Monoclinic PbCdSSe from first principles

The starting structure is that of CdS (Fm-3m), with 1/2 of the Cd replaced by Pb and 1/2 of the S replaced by Se in one ordered arrangement.

r2SCAN: meta-GGA DFT (VASP), gave the structure
PBEsol: plane-wave DFT (VASP), relaxed for itself
PET-OMAD-S: machine-learned potential, relaxed for itself

Computing times, on virtual CPUs of a shared Intel Xeon server
Method | k-points | One run
r2SCAN (VASP) | 6×9×6 | not given
r2SCAN (GPAW) | 6×9×6 | 5.2 min on 8 CPUs
PBEsol (VASP) | 6×9×6 | not given
TPSS (VASP) | 6×9×6 | not given
OFR2 (VASP) | 6×9×6 | not given
HSE06 (VASP) | 6×8×6 | not given
PET-OMAD-S | n/a | under 1 s on 1 CPU
One run is the wall time to compute the 8-atom cell from scratch, at fixed geometry with those k-points, plus any analysis of its bands, orbitals and charges, which differs between methods. HSE06 (VASP) takes its exact exchange from every second k-point along each axis.

A machine-learned potential finds that this structure, once disturbed, distorts and gains at least 35 meV per atom. The formation energy's elemental references include the S8 molecule. The density of states is a broadened average over interpolated bands, and can be 20% or more from the value at the Fermi level itself.

The crystal is monoclinic (P2/m). Its primitive cell in POSCAR format:
PbCdSSe
1.0
7.1518 0 0.005
0 4.1309 0
-2.3792 0 6.7464
S Se Cd Pb
2 2 2 2
Direct
0.5 0 0
0 0.5 0
0 0 0.5
0.5 0.5 0.5
0.2528 0.5 0.7574
0.7472 0.5 0.2426
0.7531 0 0.7601
0.2469 0 0.2399

Method | Formation energy (eV/atom) | Volume per atom (Å³) | Bulk modulus (GPa) | Density of states at E_F (states/eV per atom)
r2SCAN | −0.604 | 24.92 | n/a | 0.12
PBEsol | −0.459 | 24.09 | n/a | 0.15
PET-OMAD-S | −0.461 | 24.11 | 61 | n/a

It has no band gap in r2SCAN, and the states at the Fermi level are mainly Se p, Pb s and S p. It has none in HSE06 either.

At 0 K, PET-OMAD-S finds it unstable, with imaginary vibration at the zone centre (down to 68i cm⁻¹).